Relaxed structures: NbWCN

Films of NbWCN with (11-20) faces were cut to different thicknesses. Each has the bulk's composition, and bare surfaces. The in-plane lattice was held at the bulk's, and all atoms relaxed.

The (11-20) surface of NbWCN (P3m1), 4.4 Å film, relaxed in PBE (Quantum ESPRESSO):
12
Lattice="5.7608 0 0 0 5.093 0 0 0 15.9417" pbc="T T F"
Nb 4.327 0.97 6.543
W 1.43 0.954 6.644
C 0.061 2.46 6.629
N 2.831 2.418 6.653
C 0.004 0.006 7.971
Nb 4.323 3.35 7.971
W 1.41 3.452 7.971
N 2.888 5.051 7.971
W 1.43 0.954 9.298
N 2.831 2.418 9.289
C 0.061 2.46 9.313
Nb 4.327 0.97 9.399

The (11-20) surface of NbWCN (P3m1), 5.9 Å film, relaxed in PBE (Quantum ESPRESSO):
16
Lattice="5.7608 0 0 0 5.093 0 0 0 17.4126" pbc="T T F"
Nb 4.331 0.951 6.537
C 0.041 2.447 6.633
W 1.426 0.98 6.665
N 2.853 2.412 6.673
C 0.034 0.007 7.949
Nb 4.322 3.389 7.933
W 1.424 3.413 7.959
N 2.851 5.076 7.951
Nb 4.322 0.843 9.48
W 1.424 0.866 9.454
N 2.851 2.529 9.462
C 0.034 2.553 9.463
W 1.426 3.526 10.748
N 2.853 4.958 10.74
C 0.041 4.994 10.78
Nb 4.331 3.498 10.876

The (11-20) surface of NbWCN (P3m1), 7.4 Å film, relaxed in PBE (Quantum ESPRESSO):
20
Lattice="5.7608 0 0 0 5.093 0 0 0 18.8835" pbc="T T F"
Nb 4.329 0.953 6.532
C 0.05 2.436 6.635
W 1.432 0.96 6.651
N 2.847 2.403 6.677
Nb 4.324 3.388 7.931
C 0.04 0.001 7.952
W 1.418 3.42 7.971
N 2.844 5.078 7.972
W 1.432 0.854 9.442
Nb 4.318 0.86 9.442
C 0.055 2.578 9.442
N 2.832 2.569 9.442
C 0.04 0.001 10.931
W 1.418 3.42 10.913
N 2.844 5.078 10.911
Nb 4.324 3.388 10.953
W 1.432 0.96 12.233
C 0.05 2.436 12.249
N 2.847 2.403 12.207
Nb 4.329 0.953 12.352

The (11-20) surface of NbWCN (P3m1), 8.8 Å film, relaxed in PBE (Quantum ESPRESSO):
24
Lattice="5.7608 0 0 0 5.093 0 0 0 20.3543" pbc="T T F"
Nb 4.332 0.955 6.53
C 0.052 2.434 6.626
W 1.432 0.951 6.653
N 2.849 2.396 6.676
Nb 4.326 3.386 7.922
C 0.045 0.001 7.962
W 1.42 3.418 7.962
N 2.837 5.076 7.986
Nb 4.322 0.858 9.436
C 0.054 2.569 9.437
N 2.83 2.562 9.448
W 1.425 0.861 9.458
C 0.054 0.022 10.918
N 2.83 0.016 10.906
W 1.425 3.407 10.896
Nb 4.322 3.404 10.918
Nb 4.326 0.839 12.433
W 1.42 0.871 12.392
C 0.045 2.547 12.392
N 2.837 2.529 12.368
W 1.432 3.497 13.701
N 2.849 4.943 13.678
C 0.052 4.98 13.729
Nb 4.332 3.502 13.824
